Computed properties of Sb2MnFeO6 (R3)

Sb2MnFeO6 was derived from Bi2MnFeO6 (R3; itself made from BiFeO3 by substitution) by replacing Bi by Sb.

How was it computed?
The geometry is from PBEsol (VASP, 520 eV cutoff) under symmetry constraints. Values from the machine-learned potential PET-OMat-S follow a separate relaxation.

Computing times, on virtual CPUs of a shared server
Method | k-points | One run
PBEsol (VASP) | 8×8×8 | 3 min on 6 CPUs
r2SCAN (VASP) | 8×8×8 | 6.9 min on 12 CPUs
PET-OMat-S | n/a | under 1 s on 1 CPU
One run is the wall time to compute the 10-atom cell from scratch, at fixed geometry with those k-points, plus any analysis of its bands, orbitals and charges, which differs between methods.

A machine-learned potential finds that this structure, once disturbed, distorts and gains at least 13 meV per atom. The density of states is a broadened average over interpolated bands, and can be 20% or more from the value at the Fermi level itself. The orbitals' densities at the program's own Fermi level add up to more than the PBEsol density of states. Two such values in three are over 10% too low, and some by half. PBEsol often misses the gap of magnetic compounds like this one. The formation energy's elemental references include antiferromagnetic fcc Mn. Bulk Sb2MnFeO6 was computed with parallel spins. At its relaxed geometry under PBEsol, one antiparallel start ends about 35 meV per magnetic atom lower, so the moment, gap and stability given are not the ground state's.

Where are the atoms?
data_Sb2MnFeO6
_symmetry_space_group_name_H-M 'R3'
_symmetry_Int_Tables_number 146
_cell_length_a 5.481
_cell_length_b 5.481
_cell_length_c 13.718
_cell_angle_alpha 90
_cell_angle_beta 90
_cell_angle_gamma 120
loop_
_atom_site_label
_atom_site_fract_x
_atom_site_fract_y
_atom_site_fract_z
O1 0.3617 0.231 0.2143
O2 0.0107 0.4566 0.0512
Mn1 0 0 0.7883
Fe1 0 0 0.2797
Sb1 0 0 0.4889
Sb2 0 0 0.9928

What is known of its stability?
At 0 K, PET-OMat-S finds it unstable, with imaginary vibration at the zone centre (down to 328i cm⁻¹).

What does the calculation predict?
Property | Method and value
Formation energy (eV/atom) | PBEsol gives −1.364
Spin moment per atom (μB) | PBEsol gives 0.70
Volume per atom (Å³) | PBEsol gives 11.90, PET-OMat-S gives 13.57
Density of states within 0.4 eV of E_F (states/eV per atom) | PBEsol gives 0.37

It has no band gap in PBEsol, and the states at the Fermi level are mainly Fe d and Mn d.